Relaxed structures: Rb2TiF5

In Rb2TiF5, a fraction x of the Ti atoms was replaced by V. Every composition used one cell of 16 atoms with 2 of these sites, and the atoms and the lattice relaxed.

Rb2TiF5 (Immm), spin-polarized, relaxed in PBEsol (Quantum ESPRESSO):
{"group": "Immm", "cell": {"a": 4.015, "b": 6.305, "c": 11.66}, "sites": [["F", "2b", 0, 0.5, 0.5], ["F", "8l", 0, 0.2175, 0.1198], ["Rb", "4i", 0, 0, 0.329], ["Ti", "2a", 0, 0, 0]]}

Rb2VF5 (Immm), spin-polarized, relaxed in PBEsol (Quantum ESPRESSO):
{"group": "Immm", "cell": {"a": 3.939, "b": 6.327, "c": 11.576}, "sites": [["F", "2b", 0, 0.5, 0.5], ["F", "8l", 0, 0.2142, 0.1186], ["Rb", "4i", 0, 0, 0.3292], ["V", "2a", 0, 0, 0]]}
